Relaxed structures: ZrSi

Films of ZrSi with (001) faces were cut to different thicknesses. Each has the bulk's composition, and bare surfaces. The in-plane lattice was held at the bulk's, and all atoms relaxed.

The (001) surface of ZrSi (Pnma), 5.3 Å film, relaxed in PBEsol:
8
Lattice="6.9445 0 0 0 3.7719 0 0 0 17.0998" pbc="T T F"
Si 3.204 2.829 6.465
Zr 1.194 0.943 6.748
Si 3.747 0.943 7.856
Zr 5.743 2.829 7.912
Si 0.275 0.943 9.244
Zr 2.271 2.829 9.187
Zr 4.667 0.943 10.352
Si 6.677 2.829 10.635

The (001) surface of ZrSi (Pnma), 7.9 Å film, relaxed in PBEsol:
12
Lattice="6.9445 0 0 0 3.7719 0 0 0 19.7391" pbc="T T F"
Si 3.244 2.829 6.486
Zr 1.222 0.943 6.701
Si 3.765 0.943 7.891
Zr 5.781 2.829 7.877
Si 0.297 0.943 9.161
Zr 2.25 2.829 9.229
Zr 4.694 0.943 10.51
Si 6.647 2.829 10.578
Si 3.18 2.829 11.848
Zr 1.164 0.943 11.862
Zr 5.723 2.829 13.038
Si 3.701 0.943 13.253

The (001) surface of ZrSi (Pnma), 10.6 Å film, relaxed in PBEsol:
16
Lattice="6.9445 0 0 0 3.7719 0 0 0 22.3785" pbc="T T F"
Si 3.238 2.829 6.462
Zr 1.198 0.943 6.683
Si 3.74 0.943 7.874
Zr 5.764 2.829 7.905
Si 0.293 0.943 9.162
Zr 2.235 2.829 9.21
Zr 4.666 0.943 10.487
Si 6.644 2.829 10.6
Si 3.172 2.829 11.778
Zr 1.194 0.943 11.891
Si 3.765 0.943 13.217
Zr 5.707 2.829 13.169
Si 0.268 0.943 14.505
Zr 2.292 2.829 14.474
Zr 4.67 0.943 15.696
Si 6.711 2.829 15.917
